Crystal record: CuCo4NiGa2 (R-3m)

This crystal was modelled from RuCo4NiAl2 (R-3m; itself made from Co2NiAl by substitution) by replacing Al by Ga, then replacing Ru by Cu.

Method
Structure relaxed by r2SCAN in the program VASP. Relaxed separately: PBEsol (VASP) and the machine-learned potential SevenNet-l3i5.

Computing times, on virtual CPUs of a shared AMD EPYC server
Method | k-points | One run
r2SCAN (VASP) | 11×11×11 | not given
PBEsol (VASP) | 11×11×11 | not given
SevenNet-l3i5 | n/a | 1.5 s on 1 CPU
PBEsol+DMFT (w2dynamics) | 10×10×10 | 13 min on 16 CPUs
One run is the wall time to compute the 8-atom cell from scratch, at fixed geometry with those k-points, plus any analysis of its bands, orbitals and charges, which differs between methods. DMFT's k-points and times are for primitive cells, which can have fewer atoms, and one run covers its bands and all the iterations of its loop.

r2SCAN tends to overstate a metal's moments. The density of states is a broadened average over interpolated bands, and can be 20% or more from the value at the Fermi level itself. The spins were started parallel, and another order may lie lower.

Properties
Property | r2SCAN | PBEsol | SevenNet-l3i5
Formation energy (eV/atom) | −0.018 | −0.096 | −0.093
Spin moment per atom (μB) | 0.71 | 0.42 | n/a
Volume per atom (Å³) | 11.32 | 11.01 | 11.58
Bulk modulus (GPa) | n/a | n/a | 180
Density of states at E_F (states/eV per atom) | 0.83 | 1.02 | n/a

It has no band gap in r2SCAN, and the states at the Fermi level are mainly Co d. Dynamical mean-field theory (PBEsol+DMFT in w2dynamics; U = 7.3 eV and J = 0.88 eV on Co d; U = 8.5 eV and J = 0.93 eV on Ni d) describes the paramagnet at 600 K. Such results depend on U and J. The paramagnet is a Fermi liquid. It has a mass enhancement of 2.0 and no large unscreened d moment.

Stability
At 0 K, SevenNet-l3i5 finds no imaginary vibration in a supercell of 32 atoms.

Structure
The crystal is trigonal (R-3m). Its primitive cell in fractional coordinates:
a, b, c = 4.001, 4.001, 6.929 Å; α, β, γ = 106.78°, 106.78°, 60°
Ga 0.2493 0.2493 0.7478
Ga 0.7507 0.7507 0.2522
Co 0.625 0.625 0.8751
Co 0.375 0.375 0.1249
Co 0.1255 0.1255 0.3764
Co 0.8745 0.8745 0.6236
Ni 0.5 0.5 0.5
Cu 0 0 0